Relaxed structures: Ti6In2N

The outermost plane of In on both faces of a (111) film of Ti6In2N was replaced by Al, Sc or Fe. The film has 18 atoms in its cell. They relaxed, at the in-plane lattice that an earlier step gave it.

A (111) film of Ti6In2N, about 10 Å thick (on the ordered crystal's own axes), relaxed in PBEsol:
18
Lattice="5.8471 0 0 -2.9235 5.0637 0 0 0 20.2011" pbc="T T F"
In 0 0 6.191
Ti -1.443 2.543 6.628
Ti 1.443 2.543 6.628
Ti 0 5.042 6.628
N 0 3.376 7.773
Ti 0 1.618 8.877
Ti -1.522 4.255 8.877
Ti 1.522 4.255 8.877
In 2.924 1.688 8.964
In 0 3.376 11.237
Ti 1.401 0.809 11.324
Ti 4.446 0.809 11.324
Ti 2.924 3.446 11.324
N 2.924 1.688 12.428
Ti 2.924 0.022 13.573
Ti 1.481 2.521 13.573
Ti 4.366 2.521 13.573
In 0 0 14.01

A (111) film of Ti6In2N, about 10 Å thick (on the ordered crystal's own axes), relaxed in r2SCAN:
18
Lattice="5.8471 0 0 -2.9235 5.0637 0 0 0 20.2011" pbc="T T F"
In 0 0 6.121
Ti -1.447 2.54 6.58
Ti 1.447 2.54 6.58
Ti 0 5.047 6.58
N 0 3.376 7.743
Ti 0 1.608 8.858
Ti -1.531 4.26 8.858
Ti 1.531 4.26 8.858
In 2.924 1.688 8.954
In 0 3.376 11.247
Ti 1.393 0.804 11.343
Ti 4.454 0.804 11.343
Ti 2.924 3.455 11.343
N 2.924 1.688 12.458
Ti 2.924 0.017 13.621
Ti 1.476 2.524 13.621
Ti 4.371 2.524 13.621
In 0 0 14.08

A (111) film of Ti6In2N, about 10 Å thick (on the ordered crystal's own axes), with Al for the outermost In, spin-polarized, relaxed in PBEsol:
18
Lattice="5.8471 0 0 -2.9235 5.0637 0 0 0 20.8189" pbc="T T F"
Al 0 0 6.803
Ti -1.421 2.555 6.882
Ti 1.421 2.555 6.882
Ti 0 5.017 6.882
N 0 3.376 8.081
Ti 0 1.62 9.208
In 2.924 1.688 9.24
Ti -1.52 4.254 9.208
Ti 1.52 4.254 9.208
Ti 1.403 0.81 11.611
Ti 4.444 0.81 11.611
In 0 3.376 11.579
Ti 2.924 3.444 11.611
N 2.924 1.688 12.737
Ti 2.924 0.047 13.937
Ti 1.502 2.508 13.937
Ti 4.345 2.508 13.937
Al 0 0 14.016

A (111) film of Ti6In2N, about 10 Å thick (on the ordered crystal's own axes), with Al for the outermost In, spin-polarized, relaxed in r2SCAN (doubtful):
18
Lattice="5.8471 0 0 -2.9235 5.0637 0 0 0 20.8189" pbc="T T F"
Al 0 0 6.773
Ti -1.435 2.547 6.82
Ti 1.435 2.547 6.82
Ti 0 5.033 6.82
N 0 3.376 8.033
Ti 0 1.616 9.199
In 2.924 1.688 9.225
Ti -1.524 4.256 9.199
Ti 1.524 4.256 9.199
Ti 1.4 0.808 11.62
Ti 4.447 0.808 11.62
In 0 3.376 11.594
Ti 2.924 3.448 11.62
N 2.924 1.688 12.786
Al 0 0 14.046
Ti 2.924 0.031 13.999
Ti 1.489 2.516 13.999
Ti 4.359 2.516 13.999

A (111) film of Ti6In2N, about 10 Å thick (on the ordered crystal's own axes), with Sc for the outermost In, spin-polarized, relaxed in PBEsol:
18
Lattice="5.8471 0 0 -2.9235 5.0637 0 0 0 20.8189" pbc="T T F"
Sc 0 0 6.418
Ti -1.411 2.561 6.903
Ti 1.411 2.561 6.903
Ti 0 5.005 6.903
N 0 3.376 8.104
Ti 0 1.61 9.187
Ti -1.529 4.259 9.187
Ti 1.529 4.259 9.187
In 2.924 1.688 9.269
Ti 1.394 0.805 11.632
Ti 4.453 0.805 11.632
In 0 3.376 11.55
Ti 2.924 3.454 11.632
N 2.924 1.688 12.715
Ti 2.924 0.059 13.916
Ti 1.513 2.503 13.916
Ti 4.335 2.503 13.916
Sc 0 0 14.401

A (111) film of Ti6In2N, about 10 Å thick (on the ordered crystal's own axes), with Sc for the outermost In, spin-polarized, relaxed in r2SCAN (doubtful):
18
Lattice="5.8471 0 0 -2.9235 5.0637 0 0 0 20.8189" pbc="T T F"
Sc 0 0 6.256
Ti -1.46 2.533 6.909
Ti 1.46 2.533 6.909
Ti 0 5.062 6.909
N 0 3.376 8.022
Ti 0 1.596 9.142
Ti -1.542 4.266 9.142
Ti 1.542 4.266 9.142
In 2.924 1.688 9.318
In 0 3.376 11.501
Ti 1.382 0.798 11.677
Ti 4.465 0.798 11.677
Ti 2.924 3.468 11.677
N 2.924 1.688 12.797
Ti 2.924 0.002 13.91
Ti 1.464 2.531 13.91
Ti 4.383 2.531 13.91
Sc 0 0 14.563

A (111) film of Ti6In2N, about 10 Å thick (on the ordered crystal's own axes), with Fe for the outermost In, spin-polarized, relaxed in PBEsol:
18
Lattice="5.8471 0 0 -2.9235 5.0637 0 0 0 20.8189" pbc="T T F"
Ti -1.425 2.553 6.902
Ti 1.425 2.553 6.902
Ti 0 5.021 6.902
Fe 0 0 7.45
N 0 3.376 8.069
Ti 0 1.631 9.131
Ti -1.511 4.248 9.131
Ti 1.511 4.248 9.131
In 2.924 1.688 9.275
In 0 3.376 11.544
Ti 1.413 0.816 11.688
Ti 4.434 0.816 11.688
Ti 2.924 3.432 11.688
N 2.924 1.688 12.75
Fe 0 0 13.369
Ti 2.924 0.042 13.917
Ti 1.498 2.511 13.917
Ti 4.349 2.511 13.917

A (111) film of Ti6In2N, about 10 Å thick (on the ordered crystal's own axes), with Fe for the outermost In, spin-polarized, relaxed in r2SCAN (doubtful):
18
Lattice="5.8471 0 0 -2.9235 5.0637 0 0 0 20.8189" pbc="T T F"
Ti -1.424 2.554 6.807
Ti 1.424 2.554 6.807
Ti 0 5.02 6.807
Fe 0 0 7.189
N 0 3.376 8.022
Ti 0 1.662 9.163
In 2.924 1.688 9.195
Ti -1.484 4.233 9.163
Ti 1.484 4.233 9.163
In 0 3.376 11.624
Ti 1.44 0.831 11.656
Ti 4.407 0.831 11.656
Ti 2.924 3.401 11.656
N 2.924 1.688 12.797
Fe 0 0 13.63
Ti 2.924 0.043 14.012
Ti 1.499 2.51 14.012
Ti 4.348 2.51 14.012
